Bi6S2Se3Te4 (Cm)

Bi6S2Se3Te4 was derived from Sb6S2Se3Te4 (Cm; itself made from Sb2Te3 by substitution) by replacing Sb by Bi.

PBE+D3(BJ): plane-wave DFT (GPAW), gave the structure
HSE06: hybrid DFT (VASP), at the PBE+D3(BJ) geometry
PET-OMat-S+D3(BJ): machine-learned potential, relaxed for itself

Computing times, on virtual CPUs of a shared server
Method | k-points | One run
PBE+D3(BJ) (GPAW) | 6×3×6 | 6.7 min on 8 CPUs
TASK (GPAW) | 6×3×6 | 33 min on 8 CPUs
HSE06 (VASP) | 4×2×4 | not given
PET-OMat-S+D3(BJ) | n/a | under 1 s on 1 CPU
One run is the wall time to compute the 15-atom cell from scratch, at fixed geometry with those k-points, plus any analysis of its bands, orbitals and charges, which differs between methods.

Spin-orbit coupling is left out of the properties listed below, though the crystal holds Bi and Te. The formation energy's elemental references include the S8 molecule.

The crystal is monoclinic (Cm). Its primitive cell in POSCAR format:
Bi6S2Se3Te4
1.0
0.0078 -4.2119 0.0044
9.9897 0.0186 0.0805
2.4415 -2.0904 10.6612
S Se Bi Te
2 3 6 4
Direct
0.0024 0.0049 0.9953
0.6671 0.0051 0.6657
0.2581 0.362 0.4839
0.0688 0.6551 0.8624
0.9273 0.3458 0.1455
0.1956 0.8116 0.6088
0.1329 0.1893 0.7342
0.8717 0.7934 0.2566
0.7961 0.2025 0.4078
0.5373 0.8233 0.9254
0.4671 0.1882 0.0658
0.7367 0.6294 0.5266
0.597 0.3775 0.8061
0.4105 0.614 0.1789
0.3315 0.998 0.3371

Method | Band gap (eV) | Formation energy (eV/atom) | Volume per atom (Å³) | Bulk modulus (GPa)
PBE+D3(BJ) | 0.16 | −0.329 | 29.84 | n/a
HSE06 | 0.55 | n/a | n/a | n/a
PET-OMat-S+D3(BJ) | n/a | −0.330 | 30.07 | 34

The PBE+D3(BJ) gap is so narrow that the bands may be crossed or inverted. TASK in the program GPAW disagrees on the band gap, giving 0.85 eV.

At 0 K, PET-OMat-S+D3(BJ) finds no imaginary vibration in a supercell of 60 atoms.